Relaxed structures: Sr2PdO3

One point defect at a time was put into Sr2PdO3: O vacancy (next to 2 Pd); Sr interstitial; Pd interstitial. The perfect cell has 30 atoms. Its lattice was held, and the atoms relaxed.

A neutral O vacancy (next to 2 Pd) in Sr2PdO3 (Immm), 30-atom cell, relaxed in r2SCAN (VASP):
{"group": "C2/m", "cell": {"a": 11.35, "b": 12.824, "c": 8.134, "beta": 129.84}, "sites": [["O", "4h", 0, 0.161, 0.5], ["O", "4i", 0.1073, 0.5, 0.4134], ["O", "4i", 0.2063, 0, 0.7971], ["O", "8j", 0.0977, 0.3407, 0.8937], ["O", "8j", 0.1835, 0.1606, 0.2758], ["Pd", "2c", 0, 0, 0.5], ["Pd", "4i", 0.0973, 0.5, 0.8916], ["Pd", "4i", 0.1725, 0, 0.2584], ["Sr", "4h", 0, 0.3559, 0.5], ["Sr", "8j", 0.103, 0.1514, 0.8962], ["Sr", "8j", 0.1994, 0.3541, 0.3038]]}

A neutral O vacancy (next to 2 Pd) in Sr2PdO3 (Immm), 30-atom cell, relaxed in PBE (Quantum ESPRESSO):
{"group": "C2/m", "cell": {"a": 11.457, "b": 12.883, "c": 8.211, "beta": 129.84}, "sites": [["O", "4h", 0, 0.1619, 0.5], ["O", "4i", 0.1061, 0.5, 0.4133], ["O", "4i", 0.2102, 0, 0.7927], ["O", "8j", 0.0985, 0.3399, 0.893], ["O", "8j", 0.1817, 0.1613, 0.2736], ["Pd", "2c", 0, 0, 0.5], ["Pd", "4i", 0.0994, 0.5, 0.8914], ["Pd", "4i", 0.1715, 0, 0.2567], ["Sr", "4h", 0, 0.3561, 0.5], ["Sr", "8j", 0.1028, 0.1521, 0.8955], ["Sr", "8j", 0.1986, 0.3541, 0.3043]]}

A neutral Sr interstitial in Sr2PdO3 (Immm), 30-atom cell, relaxed in r2SCAN (VASP):
31
Lattice="7.0798 -4.0052 0 5.3098 2.0026 -6.4118 5.3098 2.0026 6.4118" pbc="T T T"
Sr 10.508 -0.068 -4.553
Sr 7.08 0 -4.592
O 12.306 -2.025 -4.383
O 13.913 0.059 -2.191
O 7.08 0 -2.144
O 10.633 -0.236 -1.981
O 3.527 0.236 -1.981
Sr 8.809 -2.067 -1.904
Sr 12.431 -1.938 -1.904
Sr 5.193 -1.478 -1.769
Sr 8.966 1.478 -1.769
O 6.846 -2.051 -0.128
O 3.47 -1.909 -0.051
Pd 14.237 0.06 -0.108
O 10.689 1.909 -0.051
O 7.313 2.051 -0.128
Pd 10.543 3.945 -0.108
Pd 7.08 0 -0.048
Pd 10.661 -0.08 0.134
Pd 3.499 0.08 0.134
O 10.62 -2.003 0.6
Sr 8.361 -2.031 1.652
Sr 5.799 2.031 1.652
Sr 8.962 2.07 1.859
O 14.243 0.022 2.028
O 7.08 0 2.055
O 3.525 -0.17 2.209
O 10.634 0.17 2.209
Sr 10.62 -2.003 3.218
O 5.557 1.944 4.221
Sr 7.08 0 4.531

A neutral Sr interstitial in Sr2PdO3 (Immm), 30-atom cell, relaxed in PBE (Quantum ESPRESSO):
31
Lattice="7.147 -4.0429 0 5.3603 2.0214 -6.4416 5.3603 2.0214 6.4416" pbc="T T T"
Sr 10.59 -0.082 -4.588
Sr 7.147 0 -4.617
O 12.42 -2.039 -4.407
O 7.147 0 -2.164
O 14.035 0.068 -2.222
O 10.719 -0.272 -1.987
O 3.575 0.272 -1.987
Sr 8.885 -2.103 -1.931
Sr 12.556 -1.94 -1.931
Sr 5.239 -1.454 -1.774
Sr 9.055 1.454 -1.774
O 6.904 -2.073 -0.136
O 3.492 -1.916 -0.065
Pd 14.368 0.065 -0.12
O 10.802 1.916 -0.065
O 7.39 2.073 -0.136
Pd 10.647 3.978 -0.12
Pd 7.147 0 -0.049
Pd 10.759 -0.096 0.152
Pd 3.535 0.096 0.152
O 10.721 -2.021 0.681
Sr 8.42 -2.042 1.659
Sr 5.874 2.042 1.659
Sr 9.064 2.104 1.854
O 14.381 0.017 2.034
O 7.147 0 2.067
O 3.562 -0.192 2.247
O 10.732 0.192 2.247
Sr 10.721 -2.021 3.245
O 5.62 1.953 4.22
Sr 7.147 0 4.547

A neutral Pd interstitial in Sr2PdO3 (Immm), 30-atom cell, relaxed in r2SCAN (VASP):
31
Lattice="7.0798 -4.0052 0 5.3098 2.0026 -6.4118 5.3098 2.0026 6.4118" pbc="T T T"
Sr 10.633 -0.083 -4.643
Sr 7.08 0 -4.611
O 5.33 1.978 -4.383
O 10.721 -0.138 -2.109
O 7.08 0 -2.102
O 13.878 -0.001 -2.055
O 3.439 0.138 -2.109
Sr 8.855 -2.029 -1.908
Sr 12.384 -1.976 -1.908
Sr 5.241 -1.447 -1.934
Sr 8.918 1.447 -1.934
O 7.023 -2.001 -0.07
O 7.136 2.001 -0.07
O 10.593 1.995 -0.131
Pd 0.171 -0.005 -0.013
Pd 3.449 0.004 -0.013
Pd 7.08 0 -0.001
Pd 10.71 -0.004 -0.013
Pd 13.989 0.005 -0.013
O 10.62 -2.003 0.125
Sr 8.837 2.086 1.769
Sr 8.844 -1.981 1.876
Sr 5.315 1.981 1.876
O 3.55 -0.127 2.01
O 7.08 0 2.012
O 14.14 0.025 2.028
O 10.609 0.127 2.01
Pd 10.62 -2.003 4.339
O 5.591 2.004 4.356
Sr 7.08 0 4.455
O 8.876 0.008 6.281

A neutral Pd interstitial in Sr2PdO3 (Immm), 30-atom cell, relaxed in PBE (Quantum ESPRESSO):
31
Lattice="7.147 -4.0429 0 5.3603 2.0214 -6.4416 5.3603 2.0214 6.4416" pbc="T T T"
Sr 10.724 -0.093 -4.671
Sr 7.147 0 -4.631
O 5.383 1.995 -4.392
O 10.811 -0.16 -2.127
O 7.147 0 -2.121
O 14.011 -0.001 -2.074
O 3.483 0.16 -2.127
Sr 8.935 -2.058 -1.919
Sr 12.506 -1.984 -1.919
Sr 5.292 -1.45 -1.949
Sr 9.002 1.45 -1.949
O 10.683 2.011 -0.167
O 7.055 -2.022 -0.079
O 7.239 2.022 -0.079
Pd 0.184 -0.007 -0.008
Pd 3.478 0.006 -0.011
Pd 7.147 0 0.004
Pd 10.816 -0.006 -0.011
Pd 14.11 0.007 -0.008
O 10.721 -2.021 0.198
Sr 8.93 2.114 1.77
Sr 8.917 -1.99 1.889
Sr 5.377 1.99 1.889
O 3.586 -0.158 2.031
O 7.147 0 2.038
O 14.271 0.026 2.05
O 10.708 0.158 2.031
Pd 10.721 -2.021 4.36
O 5.643 2.023 4.368
Sr 7.147 0 4.474
O 8.971 0.011 6.275
